Relaxed structures: Li8IrO6

The amount of P in Li8IrO6 was varied, by putting it in place of one O atom in cells of 30 and 15 atoms. In each cell the atoms and the lattice relaxed.

Li8IrO6 (R-3), spin-polarized, relaxed in PBEsol:
{"group": "R-3", "cell": {"a": 5.381, "c": 14.922}, "sites": [["Ir", "3a", 0, 0, 0], ["Li", "6c", 0, 0, 0.3411], ["Li", "18f", 0.0162, 0.6481, 0.883], ["O", "18f", 0.0107, 0.695, 0.0796]]}

Li8IrO6 (R-3), spin-polarized, relaxed in HSE06:
{"group": "R-3", "cell": {"a": 5.374, "c": 14.912}, "sites": [["Ir", "3a", 0, 0, 0], ["Li", "6c", 0, 0, 0.3427], ["Li", "18f", 0.0174, 0.37, 0.8826], ["O", "18f", 0.0115, 0.314, 0.0798]]}

Li8IrO6 (R-3), spin-polarized, relaxed in HISS:
{"group": "R-3", "cell": {"a": 5.355, "c": 14.87}, "sites": [["Ir", "3a", 0, 0, 0], ["Li", "6c", 0, 0, 0.3426], ["Li", "18f", 0.0177, 0.3716, 0.8821], ["O", "18f", 0.0116, 0.3128, 0.0797]]}

P substituting for O in Li8IrO6 (R-3), 8.33% P, spin-polarized, relaxed in PBEsol:
30
Lattice="-2.8043 4.6373 0.0285 2.8181 4.6447 -0.0478 0.1373 -3.0731 -10.3181" pbc="T T T"
Li 0.527 -0.206 -10.174
Li 0.571 3.403 -10.246
Ir 0.16 6.212 -10.204
O 1.162 1.56 -9.016
O 0.876 4.778 -8.9
O -2.004 3.02 -8.839
Li -0.699 1.607 -8.533
Li 1.852 3.247 -8.376
Li -0.886 4.495 -8.335
Li 1.107 1.562 -7.02
Li -1.939 2.956 -6.873
Li 0.991 4.824 -6.938
O -0.718 1.614 -6.366
O -0.861 4.579 -6.364
O 1.818 3.171 -6.284
Li 0.217 0.099 -5.49
Ir 0.032 3.114 -5.171
Li -0.096 6.004 -5.159
O 0.944 1.672 -4.001
O -1.673 3.031 -3.979
Li 2.114 3.188 -3.994
O 0.829 4.556 -3.93
Li -0.898 1.362 -3.743
Li -1.016 4.718 -3.465
Li 0.732 2.042 -2.034
Li 1.227 4.582 -1.982
Li 0.789 7.335 -2.019
O -0.866 1.478 -1.082
O 1.979 3.128 -1.059
P -0.973 4.681 -1.019

P substituting for O in Li8IrO6 (R-3), 8.33% P, spin-polarized, relaxed in r2SCAN:
30
Lattice="-2.8097 4.6625 0.0208 2.8005 4.6561 -0.0461 0.1269 -3.0789 -10.3356" pbc="T T T"
Li 0.53 3.432 -10.282
Li 0.51 -0.185 -10.176
Ir 0.13 6.244 -10.236
O 1.137 1.556 -9.006
O -2.01 3.054 -8.86
O 0.861 4.795 -8.924
Li -0.72 1.628 -8.571
Li 1.822 3.246 -8.409
Li -0.903 4.533 -8.36
Li 1.091 1.557 -7.041
Li 0.972 4.842 -6.982
Li -1.957 3 -6.915
O -0.746 1.64 -6.371
O -0.875 4.604 -6.372
O 1.786 3.184 -6.307
Li 0.189 0.113 -5.475
Ir 0.016 3.122 -5.189
Li -0.066 6.055 -5.184
O 0.92 1.671 -3.999
O -1.693 3.041 -3.992
Li 2.084 3.179 -3.961
O 0.819 4.569 -3.957
Li -0.909 1.381 -3.658
Li -1.029 4.739 -3.491
Li 0.733 2.031 -2.016
Li 1.203 4.581 -1.974
Li 0.766 7.372 -2.017
O -0.878 1.482 -1.126
O 1.964 3.129 -1.081
P -0.994 4.701 -1.046

P substituting for O in Li8IrO6 (R-3), 16.7% P, spin-polarized, relaxed in PBEsol:
15
Lattice="-2.9017 4.5793 0.0567 2.9209 4.5907 -0.0398 2.997 -1.5314 -5.4437" pbc="T T T"
Li 3.439 1.288 -5.363
Ir 2.974 7.644 -5.347
O 4.044 2.992 -4.117
O 0.814 1.638 -3.993
Li 2.146 3.072 -3.992
O 0.795 4.473 -3.941
Li 1.967 5.925 -3.576
Li 1.873 0.092 -3.545
Li 0.726 2.001 -2.078
Li 0.779 7.327 -2.077
Li 1.152 4.488 -1.98
O 1.984 6.039 -1.234
O 2.035 3.088 -1.115
P -1.075 4.632 -1.033
Li 0.477 6.412 -0.024

P substituting for O in Li8IrO6 (R-3), 16.7% P, spin-polarized, relaxed in r2SCAN:
15
Lattice="-2.8924 4.6311 0.0556 2.9165 4.6459 -0.0399 2.9884 -1.5469 -5.4334" pbc="T T T"
Ir 2.98 7.731 -5.351
Li 3.461 1.326 -5.322
O 4.021 3.01 -4.093
O 0.817 1.651 -3.98
Li 2.129 3.109 -3.95
O 0.806 4.532 -3.936
Li 1.863 0.076 -3.569
Li 1.968 6.002 -3.529
Li 0.726 2.028 -2.062
Li 0.793 7.408 -2.085
Li 1.158 4.537 -1.991
O 1.971 6.1 -1.256
O 2.034 3.126 -1.136
P -1.076 4.681 -1.037
Li 0.45 6.521 -0.046

P substituting for O in Li8IrO6 (R-3), 16.7% P, spin-polarized, relaxed in HSE06:
15
Lattice="-2.8812 4.6361 0.0501 2.8857 4.6387 -0.0494 2.9736 -1.544 -5.4424" pbc="T T T"
Li 3.411 1.266 -5.365
Ir 2.941 7.731 -5.355
O 3.993 3.004 -4.1
O 0.813 1.659 -3.991
Li 2.12 3.11 -3.965
O 0.795 4.525 -3.94
Li 1.849 0.077 -3.574
Li 1.932 5.997 -3.592
Li 0.705 2.054 -2.094
Li 0.77 7.387 -2.105
Li 1.169 4.55 -1.99
O 1.961 6.115 -1.229
O 2.012 3.122 -1.135
P -1.091 4.695 -1.038
Li 0.445 6.556 -0.06

P substituting for O in Li8IrO6 (R-3), 16.7% P, spin-polarized, relaxed in HISS:
15
Lattice="-2.8703 4.6324 0.0508 2.8719 4.6332 -0.0515 2.9642 -1.5426 -5.4262" pbc="T T T"
Li 3.406 1.259 -5.344
Ir 2.925 7.723 -5.334
O 3.98 2.999 -4.095
O 0.815 1.658 -3.98
Li 2.113 3.106 -3.938
O 0.796 4.517 -3.929
Li 1.843 0.081 -3.571
Li 1.926 5.987 -3.574
Li 0.695 2.074 -2.095
Li 0.76 7.357 -2.107
Li 1.167 4.548 -1.991
O 1.953 6.109 -1.225
O 2.002 3.119 -1.137
P -1.098 4.69 -1.038
Li 0.443 6.556 -0.058
